Relaxed structures: Sc2Ni6Si

Films of Sc2Ni6Si with (0001) faces were cut to different thicknesses. Each has the bulk's composition, and bare surfaces. Indices refer to the conventional cell of the ordered crystal (P-3m1). The in-plane lattice was held at the bulk's, and all atoms relaxed.

Sc2Ni6Si (P-3m1), relaxed in PBEsol:
{"group": "P-3m1", "cell": {"a": 4.985, "c": 5.292}, "sites": [["Ni", "6i", 0.173, 0.346, 0.679], ["Sc", "2d", "1/3", "2/3", 0.1589], ["Si", "1a", 0, 0, 0]]}

The (0001) surface of Sc2Ni6Si (P-3m1), 5.3 Å film, relaxed in r2SCAN:
9
Lattice="5.0028 0 0 -2.5014 4.3325 0 0 0 16.3965" pbc="T T F"
Ni 1.286 0.742 6.528
Ni 3.717 0.742 6.528
Ni 2.501 2.848 6.528
Sc 0 2.888 7.523
Si 0 0 8.198
Sc 2.501 1.444 8.873
Ni 0 1.485 9.868
Ni -1.215 3.59 9.868
Ni 1.215 3.59 9.868

The (0001) surface of Sc2Ni6Si (P-3m1), 5.3 Å film, relaxed in PBEsol:
9
Lattice="4.9847 0 0 -2.4923 4.3168 0 0 0 16.3965" pbc="T T F"
Ni 1.284 0.741 6.536
Ni 3.7 0.741 6.536
Ni 2.492 2.834 6.536
Sc 0 2.878 7.523
Si 0 0 8.198
Sc 2.492 1.439 8.873
Ni 0 1.483 9.861
Ni -1.208 3.575 9.861
Ni 1.208 3.575 9.861

The (0001) surface of Sc2Ni6Si (P-3m1), 10.6 Å film, relaxed in r2SCAN:
18
Lattice="5.0028 0 0 -2.5014 4.3325 0 0 0 21.6879" pbc="T T F"
Ni 1.287 0.743 6.516
Ni 3.716 0.743 6.516
Ni 2.501 2.847 6.516
Sc 0 2.888 7.486
Si 0 0 8.21
Sc 2.501 1.444 8.964
Ni 0 1.502 9.893
Ni -1.201 3.582 9.893
Ni 1.201 3.582 9.893
Ni 1.301 0.751 11.795
Ni 3.702 0.751 11.795
Ni 2.501 2.831 11.795
Sc 0 2.888 12.724
Si 0 0 13.477
Sc 2.501 1.444 14.202
Ni 0 1.486 15.172
Ni -1.215 3.59 15.172
Ni 1.215 3.59 15.172

The (0001) surface of Sc2Ni6Si (P-3m1), 10.6 Å film, relaxed in PBEsol:
18
Lattice="4.9847 0 0 -2.4923 4.3168 0 0 0 21.6879" pbc="T T F"
Ni 1.284 0.741 6.536
Ni 3.701 0.741 6.536
Ni 2.492 2.834 6.536
Sc 0 2.878 7.495
Si 0 0 8.222
Sc 2.492 1.439 8.973
Ni 0 1.498 9.897
Ni -1.195 3.568 9.897
Ni 1.195 3.568 9.897
Ni 1.297 0.749 11.79
Ni 3.687 0.749 11.79
Ni 2.492 2.819 11.79
Sc 0 2.878 12.715
Si 0 0 13.466
Sc 2.492 1.439 14.193
Ni 0 1.483 15.151
Ni -1.208 3.575 15.151
Ni 1.208 3.575 15.151

The (0001) surface of Sc2Ni6Si (P-3m1), 15.9 Å film, relaxed in r2SCAN:
27
Lattice="5.0028 0 0 -2.5014 4.3325 0 0 0 26.9793" pbc="T T F"
Ni 1.286 0.743 6.509
Ni 3.717 0.743 6.509
Ni 2.501 2.847 6.509
Sc 0 2.888 7.463
Si 0 0 8.19
Sc 2.501 1.444 8.965
Ni 0 1.497 9.882
Ni -1.205 3.584 9.882
Ni 1.205 3.584 9.882
Ni 1.302 0.752 11.787
Ni 3.701 0.752 11.787
Ni 2.501 2.829 11.787
Sc 0 2.888 12.665
Si 0 0 13.49
Sc 2.501 1.444 14.314
Ni 0 1.503 15.193
Ni -1.199 3.581 15.193
Ni 1.199 3.581 15.193
Ni 1.297 0.749 17.098
Ni 3.706 0.749 17.098
Ni 2.501 2.835 17.098
Sc 0 2.888 18.014
Si 0 0 18.789
Sc 2.501 1.444 19.516
Ni 0 1.485 20.47
Ni -1.215 3.59 20.47
Ni 1.215 3.59 20.47

The (0001) surface of Sc2Ni6Si (P-3m1), 15.9 Å film, relaxed in PBEsol:
27
Lattice="4.9847 0 0 -2.4923 4.3168 0 0 0 26.9793" pbc="T T F"
Ni 1.284 0.741 6.541
Ni 3.701 0.741 6.541
Ni 2.492 2.834 6.541
Sc 0 2.878 7.484
Si 0 0 8.214
Sc 2.492 1.439 8.985
Ni 0 1.494 9.898
Ni -1.199 3.57 9.898
Ni 1.199 3.57 9.898
Ni 1.299 0.75 11.795
Ni 3.686 0.75 11.795
Ni 2.492 2.817 11.795
Sc 0 2.878 12.666
Si 0 0 13.49
Sc 2.492 1.439 14.313
Ni 0 1.5 15.185
Ni -1.194 3.567 15.185
Ni 1.194 3.567 15.185
Ni 1.294 0.747 17.082
Ni 3.691 0.747 17.082
Ni 2.492 2.823 17.082
Sc 0 2.878 17.994
Si 0 0 18.765
Sc 2.492 1.439 19.495
Ni 0 1.483 20.439
Ni -1.208 3.576 20.439
Ni 1.208 3.576 20.439

The (0001) surface of Sc2Ni6Si (P-3m1), 21.2 Å film, relaxed in r2SCAN:
36
Lattice="5.0028 0 0 -2.5014 4.3325 0 0 0 32.2707" pbc="T T F"
Ni 1.286 0.742 6.496
Ni 3.717 0.742 6.496
Ni 2.501 2.848 6.496
Sc 0 2.888 7.454
Si 0 0 8.18
Sc 2.501 1.444 8.955
Ni 0 1.497 9.871
Ni -1.205 3.584 9.871
Ni 1.205 3.584 9.871
Ni 1.302 0.752 11.775
Ni 3.701 0.752 11.775
Ni 2.501 2.829 11.775
Sc 0 2.888 12.654
Si 0 0 13.469
Sc 2.501 1.444 14.311
Ni 0 1.497 15.184
Ni -1.205 3.584 15.184
Ni 1.205 3.584 15.184
Ni 1.297 0.749 17.087
Ni 3.706 0.749 17.087
Ni 2.501 2.835 17.087
Sc 0 2.888 17.96
Si 0 0 18.802
Sc 2.501 1.444 19.617
Ni 0 1.504 20.496
Ni -1.199 3.581 20.496
Ni 1.199 3.581 20.496
Ni 1.296 0.748 22.4
Ni 3.707 0.748 22.4
Ni 2.501 2.836 22.4
Sc 0 2.888 23.316
Si 0 0 24.091
Sc 2.501 1.444 24.816
Ni 0 1.485 25.774
Ni -1.216 3.59 25.774
Ni 1.216 3.59 25.774

The (0001) surface of Sc2Ni6Si (P-3m1), 21.2 Å film, relaxed in PBEsol:
36
Lattice="4.9847 0 0 -2.4923 4.3168 0 0 0 32.2707" pbc="T T F"
Ni 1.283 0.741 6.539
Ni 3.701 0.741 6.539
Ni 2.492 2.835 6.539
Sc 0 2.878 7.487
Si 0 0 8.215
Sc 2.492 1.439 8.987
Ni 0 1.493 9.898
Ni -1.199 3.57 9.898
Ni 1.199 3.57 9.898
Ni 1.299 0.75 11.795
Ni 3.686 0.75 11.795
Ni 2.492 2.817 11.795
Sc 0 2.878 12.666
Si 0 0 13.482
Sc 2.492 1.439 14.322
Ni 0 1.493 15.188
Ni -1.199 3.57 15.188
Ni 1.199 3.57 15.188
Ni 1.293 0.747 17.083
Ni 3.691 0.747 17.083
Ni 2.492 2.823 17.083
Sc 0 2.878 17.949
Si 0 0 18.789
Sc 2.492 1.439 19.604
Ni 0 1.5 20.476
Ni -1.194 3.567 20.476
Ni 1.194 3.567 20.476
Ni 1.293 0.747 22.372
Ni 3.692 0.747 22.372
Ni 2.492 2.824 22.372
Sc 0 2.878 23.283
Si 0 0 24.056
Sc 2.492 1.439 24.784
Ni 0 1.482 25.731
Ni -1.209 3.576 25.731
Ni 1.209 3.576 25.731
